Relaxed structures: GaSb

Films of GaSb with (110) faces were cut to different thicknesses. Each has the bulk's composition, and bare surfaces. The in-plane lattice was held at the bulk's, and all atoms relaxed.

The (110) surface of GaSb (F-43m), 4.4 Å film, relaxed in r2SCAN (VASP):
4
Lattice="6.1334 0 0 0 4.337 0 0 0 15.1958" pbc="T T F"
Sb 1.768 0 6.226
Ga 2.832 2.168 7.3
Ga 5.899 0 7.896
Sb 4.835 2.168 8.97

The (110) surface of GaSb (F-43m), 6.6 Å film, relaxed in r2SCAN (VASP):
6
Lattice="6.1334 0 0 0 4.337 0 0 0 17.3915" pbc="T T F"
Sb 1.496 0 6.269
Ga 2.837 2.168 6.95
Ga 0.297 0 8.696
Sb 4.837 2.168 8.696
Ga 2.837 2.168 10.441
Sb 1.496 0 11.123

The (110) surface of GaSb (F-43m), 8.8 Å film, relaxed in r2SCAN (VASP):
8
Lattice="6.1334 0 0 0 4.337 0 0 0 19.5873" pbc="T T F"
Sb 1.497 0 6.249
Ga 2.769 2.168 7.057
Ga 0.175 0 8.581
Sb 4.76 2.168 8.776
Sb 1.693 0 10.811
Ga 3.242 2.168 11.006
Ga 5.836 0 12.53
Sb 4.563 2.168 13.338

The (110) surface of GaSb (F-43m), 11.0 Å film, relaxed in r2SCAN (VASP):
10
Lattice="6.1334 0 0 0 4.337 0 0 0 21.783" pbc="T T F"
Sb 1.446 0 6.29
Ga 2.737 2.168 7.044
Ga 0.161 0 8.648
Sb 4.748 2.168 8.731
Sb 1.634 0 10.892
Ga 3.183 2.168 10.892
Ga 0.161 0 13.135
Sb 4.748 2.168 13.052
Ga 2.737 2.168 14.739
Sb 1.446 0 15.493
